Relaxed structures: Mg2Zn2S3Te

Biaxial strain was applied to Mg2Zn2S3Te in the (0001) plane. Positive strain is tensile. Indices refer to the conventional cell of the ordered crystal (R3m). The atoms and the rest of the lattice relaxed, so that the only stress is the imposed one.

Mg2Zn2S3Te (R3m), relaxed in HSE06 (our DFT code):
{"group": "R3m", "cell": {"a": 4.034, "c": 40.219}, "sites": [["Mg", "3a", 0, 0, 0.0087], ["Mg", "3a", 0, 0, 0.2406], ["S", "3a", 0, 0, 0.1798], ["S", "3a", 0, 0, 0.4373], ["S", "3a", 0, 0, 0.6949], ["Te", "3a", 0, 0, 0.9398], ["Zn", "3a", 0, 0, 0.4956], ["Zn", "3a", 0, 0, 0.7533]]}

Mg2Zn2S3Te (R3m), relaxed in PBEsol+D3(BJ) (VASP):
{"group": "R3m", "cell": {"a": 3.949, "c": 39.664}, "sites": [["Mg", "3a", 0, 0, 0.0089], ["Mg", "3a", 0, 0, 0.2398], ["S", "3a", 0, 0, 0.1789], ["S", "3a", 0, 0, 0.4373], ["S", "3a", 0, 0, 0.6957], ["Te", "3a", 0, 0, 0.9403], ["Zn", "3a", 0, 0, 0.4953], ["Zn", "3a", 0, 0, 0.7537]]}

Mg2Zn2S3Te (R3m), relaxed in BLYP (SIESTA):
{"group": "R3m", "cell": {"a": 4.128, "c": 40.784}, "sites": [["Mg", "3a", 0, 0, 0.759], ["Mg", "3a", 0, 0, 0.9914], ["S", "3a", 0, 0, 0.3052], ["S", "3a", 0, 0, 0.5626], ["S", "3a", 0, 0, 0.8203], ["Te", "3a", 0, 0, 0.0607], ["Zn", "3a", 0, 0, 0.2467], ["Zn", "3a", 0, 0, 0.5042]]}

Mg2Zn2S3Te (R3m), -0.75% biaxial strain in the (0001) plane, relaxed in HSE06 (our DFT code):
{"group": "R3m", "cell": {"a": 4.004, "c": 40.408}, "sites": [["Mg", "3a", 0, 0, 0.0085], ["Mg", "3a", 0, 0, 0.2404], ["S", "3a", 0, 0, 0.1799], ["S", "3a", 0, 0, 0.4374], ["S", "3a", 0, 0, 0.6951], ["Te", "3a", 0, 0, 0.94], ["Zn", "3a", 0, 0, 0.4954], ["Zn", "3a", 0, 0, 0.7532]]}

Mg2Zn2S3Te (R3m), -0.75% biaxial strain in the (0001) plane, relaxed in PBEsol (our DFT code):
{"group": "R3m", "cell": {"a": 3.963, "c": 40.229}, "sites": [["Mg", "3a", 0, 0, 0.0087], ["Mg", "3a", 0, 0, 0.2398], ["S", "3a", 0, 0, 0.1791], ["S", "3a", 0, 0, 0.4375], ["S", "3a", 0, 0, 0.696], ["Te", "3a", 0, 0, 0.9403], ["Zn", "3a", 0, 0, 0.4951], ["Zn", "3a", 0, 0, 0.7536]]}

Mg2Zn2S3Te (R3m), -0.75% biaxial strain in the (0001) plane, relaxed in r2SCAN (our DFT code):
{"group": "R3m", "cell": {"a": 3.992, "c": 40.285}, "sites": [["Mg", "3a", 0, 0, 0.0087], ["Mg", "3a", 0, 0, 0.2402], ["S", "3a", 0, 0, 0.1795], ["S", "3a", 0, 0, 0.4374], ["S", "3a", 0, 0, 0.6955], ["Te", "3a", 0, 0, 0.94], ["Zn", "3a", 0, 0, 0.4952], ["Zn", "3a", 0, 0, 0.7534]]}

Mg2Zn2S3Te (R3m), -0.75% biaxial strain in the (0001) plane, relaxed in PBEsol+D3(BJ) (VASP):
{"group": "R3m", "cell": {"a": 3.92, "c": 39.869}, "sites": [["Mg", "3a", 0, 0, 0.0087], ["Mg", "3a", 0, 0, 0.2396], ["S", "3a", 0, 0, 0.1791], ["S", "3a", 0, 0, 0.4375], ["S", "3a", 0, 0, 0.6959], ["Te", "3a", 0, 0, 0.9405], ["Zn", "3a", 0, 0, 0.4952], ["Zn", "3a", 0, 0, 0.7536]]}

Mg2Zn2S3Te (R3m), +0.75% biaxial strain in the (0001) plane, relaxed in HSE06 (our DFT code):
{"group": "R3m", "cell": {"a": 4.064, "c": 40.033}, "sites": [["Mg", "3a", 0, 0, 0.0089], ["Mg", "3a", 0, 0, 0.2408], ["S", "3a", 0, 0, 0.1797], ["S", "3a", 0, 0, 0.4372], ["S", "3a", 0, 0, 0.6947], ["Te", "3a", 0, 0, 0.9397], ["Zn", "3a", 0, 0, 0.4957], ["Zn", "3a", 0, 0, 0.7534]]}

Mg2Zn2S3Te (R3m), +0.75% biaxial strain in the (0001) plane, relaxed in PBEsol (our DFT code):
{"group": "R3m", "cell": {"a": 4.023, "c": 39.837}, "sites": [["Mg", "3a", 0, 0, 0.0092], ["Mg", "3a", 0, 0, 0.2402], ["S", "3a", 0, 0, 0.1788], ["S", "3a", 0, 0, 0.4372], ["S", "3a", 0, 0, 0.6955], ["Te", "3a", 0, 0, 0.9399], ["Zn", "3a", 0, 0, 0.4954], ["Zn", "3a", 0, 0, 0.7538]]}

Mg2Zn2S3Te (R3m), +0.75% biaxial strain in the (0001) plane, relaxed in r2SCAN (our DFT code):
{"group": "R3m", "cell": {"a": 4.053, "c": 39.913}, "sites": [["Mg", "3a", 0, 0, 0.7594], ["Mg", "3a", 0, 0, 0.9909], ["S", "3a", 0, 0, 0.3049], ["S", "3a", 0, 0, 0.5628], ["S", "3a", 0, 0, 0.8207], ["Te", "3a", 0, 0, 0.0603], ["Zn", "3a", 0, 0, 0.2464], ["Zn", "3a", 0, 0, 0.5045]]}

Mg2Zn2S3Te (R3m), +0.75% biaxial strain in the (0001) plane, relaxed in PBEsol+D3(BJ) (VASP):
{"group": "R3m", "cell": {"a": 3.979, "c": 39.455}, "sites": [["Mg", "3a", 0, 0, 0.76], ["Mg", "3a", 0, 0, 0.9908], ["S", "3a", 0, 0, 0.3046], ["S", "3a", 0, 0, 0.5629], ["S", "3a", 0, 0, 0.8213], ["Te", "3a", 0, 0, 0.0599], ["Zn", "3a", 0, 0, 0.2461], ["Zn", "3a", 0, 0, 0.5045]]}

Mg2Zn2S3Te (R3m), +1.5% biaxial strain in the (0001) plane, relaxed in HSE06 (our DFT code):
{"group": "R3m", "cell": {"a": 4.094, "c": 39.848}, "sites": [["Mg", "3a", 0, 0, 0.759], ["Mg", "3a", 0, 0, 0.9909], ["S", "3a", 0, 0, 0.3055], ["S", "3a", 0, 0, 0.563], ["S", "3a", 0, 0, 0.8204], ["Te", "3a", 0, 0, 0.0605], ["Zn", "3a", 0, 0, 0.2466], ["Zn", "3a", 0, 0, 0.5041]]}

Mg2Zn2S3Te (R3m), +1.5% biaxial strain in the (0001) plane, relaxed in PBEsol (our DFT code):
{"group": "R3m", "cell": {"a": 4.053, "c": 39.643}, "sites": [["Mg", "3a", 0, 0, 0.0094], ["Mg", "3a", 0, 0, 0.2403], ["S", "3a", 0, 0, 0.1787], ["S", "3a", 0, 0, 0.437], ["S", "3a", 0, 0, 0.6953], ["Te", "3a", 0, 0, 0.9398], ["Zn", "3a", 0, 0, 0.4955], ["Zn", "3a", 0, 0, 0.7539]]}

Mg2Zn2S3Te (R3m), +1.5% biaxial strain in the (0001) plane, relaxed in r2SCAN (our DFT code):
{"group": "R3m", "cell": {"a": 4.083, "c": 39.729}, "sites": [["Mg", "3a", 0, 0, 0.0093], ["Mg", "3a", 0, 0, 0.2407], ["S", "3a", 0, 0, 0.1792], ["S", "3a", 0, 0, 0.437], ["S", "3a", 0, 0, 0.6949], ["Te", "3a", 0, 0, 0.9395], ["Zn", "3a", 0, 0, 0.4957], ["Zn", "3a", 0, 0, 0.7537]]}

Mg2Zn2S3Te (R3m), +1.5% biaxial strain in the (0001) plane, relaxed in PBEsol+D3(BJ) (VASP):
{"group": "R3m", "cell": {"a": 4.009, "c": 39.249}, "sites": [["Mg", "3a", 0, 0, 0.0095], ["Mg", "3a", 0, 0, 0.2402], ["S", "3a", 0, 0, 0.1786], ["S", "3a", 0, 0, 0.4369], ["S", "3a", 0, 0, 0.6952], ["Te", "3a", 0, 0, 0.94], ["Zn", "3a", 0, 0, 0.4957], ["Zn", "3a", 0, 0, 0.754]]}

Mg2Zn2S3Te (R3m), +1.5% biaxial strain in the (0001) plane, relaxed in TM (VASP):
{"group": "R3m", "cell": {"a": 4.063, "c": 39.404}, "sites": [["Mg", "3a", 0, 0, 0.0094], ["Mg", "3a", 0, 0, 0.2401], ["S", "3a", 0, 0, 0.1785], ["S", "3a", 0, 0, 0.4369], ["S", "3a", 0, 0, 0.6951], ["Te", "3a", 0, 0, 0.9392], ["Zn", "3a", 0, 0, 0.496], ["Zn", "3a", 0, 0, 0.7547]]}

Mg2Zn2S3Te (R3m), +1.5% biaxial strain in the (0001) plane, relaxed in BLYP (SIESTA):
{"group": "R3m", "cell": {"a": 4.189, "c": 40.414}, "sites": [["Mg", "3a", 0, 0, 0.009], ["Mg", "3a", 0, 0, 0.2413], ["S", "3a", 0, 0, 0.1795], ["S", "3a", 0, 0, 0.4371], ["S", "3a", 0, 0, 0.6945], ["Te", "3a", 0, 0, 0.939], ["Zn", "3a", 0, 0, 0.4961], ["Zn", "3a", 0, 0, 0.7535]]}

Mg2Zn2S3Te (R3m), +1.5% biaxial strain in the (0001) plane, other dimensions held, relaxed in HSE06 (our DFT code):
{"group": "R3m", "cell": {"a": 4.094, "c": 40.221}, "sites": [["Mg", "3a", 0, 0, 0.7591], ["Mg", "3a", 0, 0, 0.9911], ["S", "3a", 0, 0, 0.3053], ["S", "3a", 0, 0, 0.5628], ["S", "3a", 0, 0, 0.8203], ["Te", "3a", 0, 0, 0.0605], ["Zn", "3a", 0, 0, 0.2467], ["Zn", "3a", 0, 0, 0.5043]]}

Mg2Zn2S3Te (R3m), +1.5% biaxial strain in the (0001) plane, other dimensions held, relaxed in PBEsol (our DFT code):
{"group": "R3m", "cell": {"a": 4.053, "c": 40.033}, "sites": [["Mg", "3a", 0, 0, 0.0093], ["Mg", "3a", 0, 0, 0.2403], ["S", "3a", 0, 0, 0.1789], ["S", "3a", 0, 0, 0.4372], ["S", "3a", 0, 0, 0.6955], ["Te", "3a", 0, 0, 0.9398], ["Zn", "3a", 0, 0, 0.4953], ["Zn", "3a", 0, 0, 0.7537]]}

Mg2Zn2S3Te (R3m), +1.5% biaxial strain in the (0001) plane, other dimensions held, relaxed in r2SCAN (our DFT code):
{"group": "R3m", "cell": {"a": 4.083, "c": 40.101}, "sites": [["Mg", "3a", 0, 0, 0.0091], ["Mg", "3a", 0, 0, 0.2407], ["S", "3a", 0, 0, 0.1793], ["S", "3a", 0, 0, 0.4372], ["S", "3a", 0, 0, 0.6951], ["Te", "3a", 0, 0, 0.9396], ["Zn", "3a", 0, 0, 0.4955], ["Zn", "3a", 0, 0, 0.7535]]}

Mg2Zn2S3Te (R3m), +1.5% biaxial strain in the (0001) plane, other dimensions held, relaxed in PBEsol+D3(BJ) (VASP):
{"group": "R3m", "cell": {"a": 4.009, "c": 39.663}, "sites": [["Mg", "3a", 0, 0, 0.0092], ["Mg", "3a", 0, 0, 0.2401], ["S", "3a", 0, 0, 0.1788], ["S", "3a", 0, 0, 0.4371], ["S", "3a", 0, 0, 0.6954], ["Te", "3a", 0, 0, 0.94], ["Zn", "3a", 0, 0, 0.4955], ["Zn", "3a", 0, 0, 0.7538]]}
